Computed properties of BeSiAs2 (Amm2)

This crystal was built from BeSiSb2 (I-42d) by rearranging the Be and Si atoms into a pattern of space group Amm2, then replacing Sb by As.

Method
r2SCAN: meta-GGA DFT (VASP), gave the structure
HSE06: hybrid DFT (VASP), relaxed for itself
PBEsol: plane-wave DFT (VASP), relaxed for itself

Computing times, on virtual CPUs of a shared Intel Xeon server
Method | k-points | One run
r2SCAN (VASP) | 4×4×3 | 3.6 min on 1 CPU
PBEsol (VASP) | 4×4×3 | 71 s on 1 CPU
revTPSS (VASP) | 4×4×3 | 3.5 min on 1 CPU
MS1 (VASP) | 4×4×3 | 3.1 min on 1 CPU
HSEsol (VASP) | 3×3×2 | 84 s on 16 CPUs
HSE06 (VASP) | 3×3×2 | 1.8 min on 16 CPUs
One run is the wall time to compute the 16-atom cell from scratch, at fixed geometry with those k-points, plus any analysis of its bands, orbitals and charges, which differs between methods. Semilocal runs correct the energies, forces and stresses of HSEsol (VASP) and HSE06 (VASP) for a coarse k-mesh, and a single run's time leaves them out.

The HSE06 k-mesh is coarse, which can put its gap about 0.1 eV off.

Structure
The crystal is orthorhombic (Amm2). Its primitive cell in extended XYZ format, in Å:
16
Lattice="-2.6721 2.6721 5.3269 2.6721 -2.6721 5.3269 5.3488 5.3488 0" pbc="T T T"
Be 2.586 0.089 8.091
Be 0.046 0.046 10.553
Be 0.089 2.586 8.091
Be 2.628 2.628 10.553
Si 2.757 5.266 7.91
Si 2.62 2.62 5.404
Si 5.266 2.757 7.91
Si 0.054 0.054 5.404
As 1.337 1.337 3.876
As 4.012 4.012 9.453
As 1.477 -1.347 6.654
As 1.198 4.021 6.654
As 1.337 1.337 9.358
As 4.012 4.012 3.969
As 4.021 1.198 6.654
As -1.347 1.477 6.654

Be has 4 As at 2.17 to 2.31 Å; Si has 4 As at 2.35 to 2.44 Å.

Stability
At 0 K, PBEsol finds no imaginary vibration at the zone centre.

Properties
Property | Method and value
Band gap (eV) | r2SCAN gives 0.24, HSE06 gives 0.57, PBEsol gives 0.00
Formation energy (eV/atom) | r2SCAN gives −0.222, HSE06 gives −0.238, PBEsol gives −0.131
Volume per atom (Å³) | r2SCAN gives 19.03, HSE06 gives 18.85, PBEsol gives 18.85
Bulk modulus (GPa) | r2SCAN gives 81, PBEsol gives 79
Harmonic-mean electron mass (m_e) | HSE06 gives 0.264
Harmonic-mean hole mass (m_e) | HSE06 gives 0.31